Computed properties of Mg2Cd3Hg3S8 (P222)

This crystal was derived from Mg2Cd3Hg3Se8 (P222; itself made from Cd3ZnS4 by substitution) by replacing Se by S.

We optimised the atoms and lattice with plane-wave r2SCAN in VASP, keeping the symmetry. We then ran the hybrid HSE06@PBE (GPAW) on the result. For comparison we relaxed it with PBE (VASP).

Computing times, on virtual CPUs of a shared server
Method | k-points | One run
r2SCAN (VASP) | 4×4×2 | not given
r2SCAN (GPAW) | 4×4×2 | 14 min on 8 CPUs
PBE (VASP) | 4×4×2 | not given
HSE06@PBE (GPAW) | 2×2×1 | 1.7 min on 4 CPUs
One run is the wall time to compute the 16-atom cell from scratch, at fixed geometry with those k-points, plus any analysis of its bands, orbitals and charges, which differs between methods.

Spin-orbit coupling is left out of the properties listed below, though the crystal holds Hg. The formation energy's elemental references include the S8 molecule.

The crystal is orthorhombic (P222). Its primitive cell in extended XYZ format, in Å:
16
Lattice="0 -5.8211 0 5.86 0 0 0 0 11.6956" pbc="T T T"
Mg 0 0 0
Mg 0 0 5.848
S 4.423 -4.418 4.442
S 1.437 -1.403 4.442
S 4.436 -1.395 1.427
S 1.424 -4.426 1.427
S 4.436 -4.426 10.269
S 1.424 -1.395 10.269
S 4.423 -1.403 7.254
S 1.437 -4.418 7.254
Cd 2.93 0 2.929
Cd 2.93 -2.911 5.848
Cd 2.93 0 8.766
Hg 2.93 -2.911 0
Hg 0 -2.911 2.937
Hg 0 -2.911 8.758

Property | Method and value
Band gap (eV) | r2SCAN gives 1.32, HSE06@PBE gives 1.86, PBE gives 0.88
Formation energy (eV/atom) | r2SCAN gives −0.780, PBE gives −0.633
Volume per atom (Å³) | r2SCAN gives 24.93, PBE gives 25.60
Harmonic-mean electron mass (m_e) | r2SCAN gives 0.155, PBE gives 0.120
Harmonic-mean hole mass (m_e) | r2SCAN gives 0.37, PBE gives 0.30

In r2SCAN the gap is direct; the valence edge is mainly S p; the conduction edge is mainly S s and Hg s.

At 0 K, the machine-learned potential PET-OMAD-S+D3(BJ) finds no imaginary vibration in a supercell of 64 atoms.